Relaxed structures: ScAlN2

In ScAlN2, one N atom in 16 (next to 4 Al and 2 Sc) was replaced by C, O or Ge. All runs used one cell of 32 atoms, in which the atoms and the lattice relaxed.

C substituting for N (next to 4 Al and 2 Sc) in ScAlN2 (C2/m), 1 in 16, relaxed in PBEsol (VASP):
{"group": "P-1", "cell": {"a": 6.782, "b": 6.838, "c": 8.001, "alpha": 90.35, "beta": 114.66, "gamma": 107.67}, "sites": [["Al", "2i", 0.1863, 0.1564, 0.2814], ["Al", "2i", 0.1881, 0.6593, 0.7809], ["Al", "2i", 0.3118, 0.0894, 0.9683], ["Al", "2i", 0.3142, 0.592, 0.4702], ["C", "1a", 0, 0, 0], ["N", "1g", 0, 0.5, 0.5], ["N", "2i", 0.1213, 0.4334, 0.2012], ["N", "2i", 0.1226, 0.9315, 0.6987], ["N", "2i", 0.25, 0.3778, 0.8742], ["N", "2i", 0.251, 0.8736, 0.3764], ["N", "2i", 0.3773, 0.3175, 0.5471], ["N", "2i", 0.3806, 0.8171, 0.0486], ["N", "2i", 0.4928, 0.7463, 0.7456], ["Sc", "2i", 0.0629, 0.2222, 0.5896], ["Sc", "2i", 0.0642, 0.7194, 0.0929], ["Sc", "2i", 0.4371, 0.0279, 0.66], ["Sc", "2i", 0.438, 0.5273, 0.1598]]}

O substituting for N (next to 4 Al and 2 Sc) in ScAlN2 (C2/m), 1 in 16, relaxed in PBEsol (VASP):
{"group": "P-1", "cell": {"a": 6.769, "b": 6.772, "c": 8.023, "alpha": 75.33, "beta": 65.17, "gamma": 72.57}, "sites": [["Al", "2i", 0.0986, 0.1655, 0.7066], ["Al", "2i", 0.1556, 0.5901, 0.5316], ["Al", "2i", 0.3577, 0.9043, 0.9673], ["Al", "2i", 0.4025, 0.3395, 0.7811], ["N", "1h", 0.5, 0.5, 0.5], ["N", "2i", 0.0804, 0.4318, 0.7983], ["N", "2i", 0.1244, 0.8781, 0.6266], ["N", "2i", 0.1694, 0.3203, 0.4509], ["N", "2i", 0.2472, 0.7527, 0.2475], ["N", "2i", 0.3275, 0.1808, 0.0466], ["N", "2i", 0.3738, 0.63, 0.8767], ["N", "2i", 0.4152, 0.069, 0.7055], ["O", "1a", 0, 0, 0], ["Sc", "2i", 0.0301, 0.7184, 0.9069], ["Sc", "2i", 0.2203, 0.0293, 0.3412], ["Sc", "2i", 0.2789, 0.4718, 0.1581], ["Sc", "2i", 0.4694, 0.78, 0.593]]}

Ge substituting for N (next to 4 Al and 2 Sc) in ScAlN2 (C2/m), 1 in 16, spin-polarized, relaxed in PBEsol (VASP):
{"group": "P-1", "cell": {"a": 6.882, "b": 7.005, "c": 8.195, "alpha": 90.25, "beta": 114.66, "gamma": 108.26}, "sites": [["Al", "2i", 0.1897, 0.656, 0.7732], ["Al", "2i", 0.2024, 0.1853, 0.3044], ["Al", "2i", 0.3143, 0.5933, 0.4747], ["Al", "2i", 0.326, 0.0714, 0.9516], ["Ge", "1a", 0, 0, 0], ["N", "1g", 0, 0.5, 0.5], ["N", "2i", 0.1248, 0.4305, 0.2053], ["N", "2i", 0.1256, 0.9272, 0.6911], ["N", "2i", 0.2459, 0.3952, 0.8671], ["N", "2i", 0.2546, 0.8628, 0.3814], ["N", "2i", 0.379, 0.3199, 0.5532], ["N", "2i", 0.3834, 0.8154, 0.0491], ["N", "2i", 0.484, 0.7391, 0.7315], ["Sc", "2i", 0.0615, 0.223, 0.5916], ["Sc", "2i", 0.0737, 0.6948, 0.1136], ["Sc", "2i", 0.4402, 0.0227, 0.6568], ["Sc", "2i", 0.4406, 0.5185, 0.1575]]}
